Relaxed structures: InSe

In InSe, one Se atom in 16 (site 1 of 2) was replaced by Mg, Cr or Mo. All runs used one cell of 32 atoms, in which the atoms and the lattice relaxed.

Mg substituting for Se (site 1 of 2) in InSe (P-6m2), 1 in 16, relaxed in r2SCAN+rVV10:
{"group": "P3m1", "cell": {"a": 8.047, "c": 16.502}, "sites": [["In", "1a", 0, 0, 0.0737], ["In", "1a", 0, 0, 0.9067], ["In", "1c", "2/3", "1/3", 0.4159], ["In", "1c", "2/3", "1/3", 0.5843], ["In", "3d", 0.0035, 0.5017, 0.0936], ["In", "3d", 0.1514, 0.3028, 0.4108], ["In", "3d", 0.1654, 0.3309, 0.5808], ["In", "3d", 0.5007, 0.0014, 0.9233], ["Mg", "1a", 0, 0, 0.2807], ["Se", "1a", 0, 0, 0.6617], ["Se", "1b", "1/3", "2/3", 0.1703], ["Se", "1b", "1/3", "2/3", 0.8485], ["Se", "3d", 0.002, 0.501, 0.342], ["Se", "3d", 0.0022, 0.5011, 0.6591], ["Se", "3d", 0.3158, 0.1579, 0.1669], ["Se", "3d", 0.3429, 0.1715, 0.8429]]}

Mg substituting for Se (site 1 of 2) in InSe (P-6m2), 1 in 16, relaxed in rVV10:
{"group": "P3m1", "cell": {"a": 8.245, "c": 16.51}, "sites": [["In", "1a", 0, 0, 0.0716], ["In", "1a", 0, 0, 0.9016], ["In", "1c", "2/3", "1/3", 0.4161], ["In", "1c", "2/3", "1/3", 0.5877], ["In", "3d", 0.0043, 0.5022, 0.0941], ["In", "3d", 0.1524, 0.3047, 0.4105], ["In", "3d", 0.1656, 0.3313, 0.584], ["In", "3d", 0.5008, 0.0016, 0.9207], ["Mg", "1a", 0, 0, 0.2808], ["Se", "1a", 0, 0, 0.6657], ["Se", "1b", "1/3", "2/3", 0.1724], ["Se", "1b", "1/3", "2/3", 0.8452], ["Se", "3d", 0.001, 0.5005, 0.3407], ["Se", "3d", 0.0023, 0.5011, 0.6635], ["Se", "3d", 0.3152, 0.1576, 0.1675], ["Se", "3d", 0.344, 0.172, 0.8387]]}

Cr substituting for Se (site 1 of 2) in InSe (P-6m2), 1 in 16, spin-polarized, relaxed in r2SCAN+rVV10:
{"group": "P3m1", "cell": {"a": 8.025, "c": 16.331}, "sites": [["Cr", "1a", 0, 0, 0.2804], ["In", "1a", 0, 0, 0.0756], ["In", "1a", 0, 0, 0.9068], ["In", "1c", "2/3", "1/3", 0.4154], ["In", "1c", "2/3", "1/3", 0.5845], ["In", "3d", 0.0026, 0.5013, 0.0961], ["In", "3d", 0.145, 0.29, 0.4066], ["In", "3d", 0.163, 0.3259, 0.5783], ["In", "3d", 0.5016, 0.0031, 0.9244], ["Se", "1a", 0, 0, 0.6641], ["Se", "1b", "1/3", "2/3", 0.1731], ["Se", "1b", "1/3", "2/3", 0.8495], ["Se", "3d", 0.0022, 0.5011, 0.342], ["Se", "3d", 0.0055, 0.5028, 0.6574], ["Se", "3d", 0.3152, 0.1576, 0.1703], ["Se", "3d", 0.3435, 0.1718, 0.842]]}

Cr substituting for Se (site 1 of 2) in InSe (P-6m2), 1 in 16, spin-polarized, relaxed in rVV10:
{"group": "P3m1", "cell": {"a": 8.226, "c": 16.297}, "sites": [["Cr", "1a", 0, 0, 0.2792], ["In", "1a", 0, 0, 0.073], ["In", "1a", 0, 0, 0.9006], ["In", "1c", "2/3", "1/3", 0.4158], ["In", "1c", "2/3", "1/3", 0.588], ["In", "3d", 0.0023, 0.5012, 0.0979], ["In", "3d", 0.1448, 0.2896, 0.4049], ["In", "3d", 0.1631, 0.3263, 0.5805], ["In", "3d", 0.5017, 0.0033, 0.9222], ["Se", "1a", 0, 0, 0.6675], ["Se", "1b", "1/3", "2/3", 0.1757], ["Se", "1b", "1/3", "2/3", 0.8467], ["Se", "3d", 0.0011, 0.5006, 0.341], ["Se", "3d", 0.0061, 0.503, 0.6611], ["Se", "3d", 0.3112, 0.1556, 0.1725], ["Se", "3d", 0.345, 0.1725, 0.8377]]}

Mo substituting for Se (site 1 of 2) in InSe (P-6m2), 1 in 16, spin-polarized, relaxed in r2SCAN+rVV10:
{"group": "P3m1", "cell": {"a": 8.03, "c": 16.357}, "sites": [["In", "1a", 0, 0, 0.0744], ["In", "1a", 0, 0, 0.9056], ["In", "1c", "2/3", "1/3", 0.4162], ["In", "1c", "2/3", "1/3", 0.5851], ["In", "3d", 0.0036, 0.5018, 0.0952], ["In", "3d", 0.146, 0.2919, 0.4079], ["In", "3d", 0.1633, 0.3265, 0.579], ["In", "3d", 0.5014, 0.0027, 0.9236], ["Mo", "1a", 0, 0, 0.281], ["Se", "1a", 0, 0, 0.6643], ["Se", "1b", "1/3", "2/3", 0.1729], ["Se", "1b", "1/3", "2/3", 0.8488], ["Se", "3d", 0.0018, 0.5009, 0.3426], ["Se", "3d", 0.0053, 0.5026, 0.658], ["Se", "3d", 0.3153, 0.1577, 0.1694], ["Se", "3d", 0.3437, 0.1718, 0.8415]]}

Mo substituting for Se (site 1 of 2) in InSe (P-6m2), 1 in 16, spin-polarized, relaxed in rVV10:
{"group": "P3m1", "cell": {"a": 8.245, "c": 16.291}, "sites": [["In", "1a", 0, 0, 0.0716], ["In", "1a", 0, 0, 0.8986], ["In", "1c", "2/3", "1/3", 0.4164], ["In", "1c", "2/3", "1/3", 0.5887], ["In", "3d", 0.0038, 0.5019, 0.0975], ["In", "3d", 0.1447, 0.2894, 0.4057], ["In", "3d", 0.1634, 0.3268, 0.581], ["In", "3d", 0.5013, 0.0025, 0.9214], ["Mo", "1a", 0, 0, 0.2784], ["Se", "1a", 0, 0, 0.6677], ["Se", "1b", "1/3", "2/3", 0.1763], ["Se", "1b", "1/3", "2/3", 0.8456], ["Se", "3d", 0.0011, 0.5006, 0.3425], ["Se", "3d", 0.0061, 0.503, 0.6615], ["Se", "3d", 0.3111, 0.1555, 0.1721], ["Se", "3d", 0.3454, 0.1727, 0.8372]]}
